Relaxed structures: NbTi3O8

In NbTi3O8, one Ti atom in 6 (site 2 of 2) was replaced by V or In. All runs used one cell of 24 atoms, in which the atoms and the lattice relaxed.

V substituting for Ti (site 2 of 2) in NbTi3O8 (Cmmm), 1 in 6, spin-polarized, relaxed in r2SCAN (VASP):
{"group": "Immm", "cell": {"a": 6.569, "b": 6.619, "c": 11.94}, "sites": [["Nb", "4i", 0, 0, 0.2446], ["O", "4e", 0.1927, 0.5, 0.5], ["O", "4f", 0.1946, 0.5, 0], ["O", "8l", 0, 0.195, 0.3768], ["O", "8l", 0, 0.2036, 0.1285], ["O", "8m", 0.1948, 0.5, 0.2507], ["Ti", "2c", 0, 0, 0.5], ["Ti", "4j", 0, 0.5, 0.1232], ["Ti", "4j", 0, 0.5, 0.3797], ["V", "2a", 0, 0, 0]]}

V substituting for Ti (site 2 of 2) in NbTi3O8 (Cmmm), 1 in 6, spin-polarized, relaxed in PBEsol (VASP):
{"group": "Immm", "cell": {"a": 6.547, "b": 6.609, "c": 11.824}, "sites": [["Nb", "4i", 0, 0, 0.2446], ["O", "4e", 0.1965, 0.5, 0.5], ["O", "4f", 0.1959, 0.5, 0], ["O", "8l", 0, 0.1959, 0.3761], ["O", "8l", 0, 0.2025, 0.1249], ["O", "8m", 0.1951, 0.5, 0.2507], ["Ti", "2c", 0, 0, 0.5], ["Ti", "4j", 0, 0.5, 0.1228], ["Ti", "4j", 0, 0.5, 0.379], ["V", "2a", 0, 0, 0]]}

In substituting for Ti (site 2 of 2) in NbTi3O8 (Cmmm), 1 in 6, relaxed in r2SCAN (VASP):
{"group": "Immm", "cell": {"a": 6.611, "b": 6.641, "c": 12.138}, "sites": [["In", "2a", 0, 0, 0], ["Nb", "4i", 0, 0, 0.253], ["O", "4e", 0.1845, 0.5, 0.5], ["O", "4f", 0.1929, 0.5, 0], ["O", "8l", 0, 0.196, 0.3777], ["O", "8l", 0, 0.207, 0.1374], ["O", "8m", 0.1952, 0.5, 0.2512], ["Ti", "2c", 0, 0, 0.5], ["Ti", "4j", 0, 0.5, 0.1237], ["Ti", "4j", 0, 0.5, 0.3775]]}

In substituting for Ti (site 2 of 2) in NbTi3O8 (Cmmm), 1 in 6, relaxed in PBEsol (VASP):
{"group": "Immm", "cell": {"a": 6.599, "b": 6.636, "c": 12.061}, "sites": [["In", "2a", 0, 0, 0], ["Nb", "4i", 0, 0, 0.2534], ["O", "4e", 0.1844, 0.5, 0.5], ["O", "4f", 0.1932, 0.5, 0], ["O", "8l", 0, 0.1965, 0.378], ["O", "8l", 0, 0.208, 0.1379], ["O", "8m", 0.1954, 0.5, 0.2514], ["Ti", "2c", 0, 0, 0.5], ["Ti", "4j", 0, 0.5, 0.1234], ["Ti", "4j", 0, 0.5, 0.3771]]}
